Relaxed structures: ZrCuSn2

Films of ZrCuSn2 with (100) faces were cut to different thicknesses. Each has the bulk's composition, and bare surfaces. Indices refer to the conventional cell of the ordered crystal (P4/nmm). The in-plane lattice was held at the bulk's, and all atoms relaxed.

The (100) surface of ZrCuSn2 (P4/nmm), 4.1 Å film, relaxed in PBEsol (VASP):
8
Lattice="4.1337 0 0 0 9.148 0 0 0 15.0668" pbc="T T F"
Sn 0 0.146 6.004
Sn 2.067 5.148 6.636
Cu 2.067 7.847 6.591
Zr 2.067 2.093 6.912
Zr 0 7.055 8.155
Sn 0 4 8.431
Cu 0 1.301 8.476
Sn 2.067 9.002 9.062

The (100) surface of ZrCuSn2 (P4/nmm), 6.2 Å film, relaxed in PBEsol (VASP):
12
Lattice="4.1337 0 0 0 9.148 0 0 0 17.1336" pbc="T T F"
Sn 0 1.436 6.38
Sn 2.067 4.757 6.371
Zr 0 7.118 6.578
Cu 2.067 9.051 6.631
Zr 2.067 2.237 8.567
Sn 0 4.576 8.567
Sn 2.067 7.271 8.567
Cu 0 9.126 8.567
Cu 2.067 9.051 10.502
Zr 0 7.118 10.555
Sn 0 1.436 10.753
Sn 2.067 4.757 10.763

The (100) surface of ZrCuSn2 (P4/nmm), 8.3 Å film, relaxed in PBEsol (VASP):
16
Lattice="4.1337 0 0 0 9.148 0 0 0 19.2004" pbc="T T F"
Sn 0 1.285 6.248
Sn 2.067 4.642 6.342
Zr 0 7.063 6.708
Cu 2.067 8.971 6.705
Zr 2.067 2.214 8.38
Sn 0 4.574 8.449
Cu 0 9.124 8.604
Sn 2.067 7.364 8.726
Sn 0 1.784 10.475
Cu 2.067 0.024 10.596
Sn 2.067 4.574 10.752
Zr 0 6.934 10.82
Cu 0 0.177 12.495
Zr 2.067 2.085 12.492
Sn 0 4.507 12.859
Sn 2.067 7.863 12.952
